In4NAsSb2 (R3m)

This crystal was derived from Ga4NAsSb2 (R3m; itself made from GaAs by substitution) by replacing Ga by In.

Structure relaxed by LDA in the program VASP. Relaxed separately: the machine-learned potential MACE-MPA-0.

Computing times, on virtual CPUs of a shared server
Method | k-points | One run
LDA (VASP) | 10×10×10 | 3.2 min on 4 CPUs
r2SCAN (VASP) | 10×10×10 | 5.5 min on 8 CPUs
MACE-MPA-0 | n/a | under 1 s on 1 CPU
One run is the wall time to compute the 8-atom cell from scratch, at fixed geometry with those k-points, plus any analysis of its bands, orbitals and charges, which differs between methods.

A machine-learned potential finds that this structure, once disturbed, distorts and gains at least 67 meV per atom. The density of states is a broadened average over interpolated bands, and can be 20% or more from the value at the Fermi level itself.

Property | LDA | MACE-MPA-0
Formation energy (eV/atom) | 0.109 | 0.107
Volume per atom (Å³) | 27.02 | 29.05
Bulk modulus (GPa) | n/a | 47
Density of states at E_F (states/eV per atom) | 0.22 | n/a

It has no band gap in LDA.

At 0 K, MACE-MPA-0 finds it unstable, with imaginary vibration in a supercell of 32 atoms (down to 74i cm⁻¹). In LDA it is unstable against its elements.

data_In4NAsSb2
_symmetry_space_group_name_H-M 'R3m'
_symmetry_Int_Tables_number 160
_cell_length_a 4.194
_cell_length_b 4.194
_cell_length_c 42.572
_cell_angle_alpha 90
_cell_angle_beta 90
_cell_angle_gamma 120
loop_
_atom_site_label
_atom_site_fract_x
_atom_site_fract_y
_atom_site_fract_z
N1 0 0 0.3124
In1 0 0 0.989
In2 0 0 0.7514
In3 0 0 0.5007
In4 0 0 0.2625
As1 0 0 0.8123
Sb1 0 0 0.0557
Sb2 0 0 0.566